Relaxed structures: PdNiGe

One point defect at a time was put into PdNiGe: Pd-on-Ni antisite; He interstitial. The perfect cell has 24 atoms. Its lattice was held, and the atoms relaxed.

A neutral Pd-on-Ni antisite in PdNiGe (P4/nmm), 24-atom cell, relaxed in r2SCAN:
{"group": "I-4m2", "cell": {"a": 7.221, "c": 12.421}, "sites": [["Ge", "8i", 0, 0.2504, 0.6224], ["Ge", "8i", 0, 0.2601, 0.1243], ["Ni", "2b", 0, 0, 0.5], ["Ni", "4f", 0, 0.5, 0.5015], ["Ni", "8g", 0.2459, 0.2459, 0.5], ["Pd", "2a", 0, 0, 0], ["Pd", "8i", 0, 0.2464, 0.32], ["Pd", "8i", 0, 0.2523, 0.8188]]}

A neutral Pd-on-Ni antisite in PdNiGe (P4/nmm), 24-atom cell, relaxed in PBEsol:
{"group": "I-4m2", "cell": {"a": 7.167, "c": 12.406}, "sites": [["Ge", "8i", 0, 0.2506, 0.6233], ["Ge", "8i", 0, 0.2598, 0.1251], ["Ni", "2b", 0, 0, 0.5], ["Ni", "4f", 0, 0.5, 0.5015], ["Ni", "8g", 0.2459, 0.2459, 0.5], ["Pd", "2a", 0, 0, 0], ["Pd", "8i", 0, 0.246, 0.3201], ["Pd", "8i", 0, 0.2517, 0.819]]}

A neutral He interstitial in PdNiGe (P4/nmm), 24-atom cell, relaxed in r2SCAN:
{"group": "I-4m2", "cell": {"a": 7.221, "c": 12.421}, "sites": [["Ge", "8i", 0, 0.2426, 0.1228], ["Ge", "8i", 0, 0.2588, 0.619], ["He", "2c", 0, 0.5, 0.25], ["Ni", "2a", 0, 0, 0], ["Ni", "2b", 0, 0, 0.5], ["Ni", "4f", 0, 0.5, 0.0093], ["Ni", "8g", 0.2483, 0.2483, 0], ["Pd", "8i", 0, 0.2158, 0.3231], ["Pd", "8i", 0, 0.2533, 0.8206]]}

A neutral He interstitial in PdNiGe (P4/nmm), 24-atom cell, relaxed in PBEsol:
{"group": "I-4m2", "cell": {"a": 7.167, "c": 12.406}, "sites": [["Ge", "8i", 0, 0.2432, 0.1244], ["Ge", "8i", 0, 0.2599, 0.6194], ["He", "2c", 0, 0.5, 0.25], ["Ni", "2a", 0, 0, 0], ["Ni", "2b", 0, 0, 0.5], ["Ni", "4f", 0, 0.5, 0.0099], ["Ni", "8g", 0.2479, 0.2479, 0], ["Pd", "8i", 0, 0.2162, 0.3238], ["Pd", "8i", 0, 0.2526, 0.8202]]}
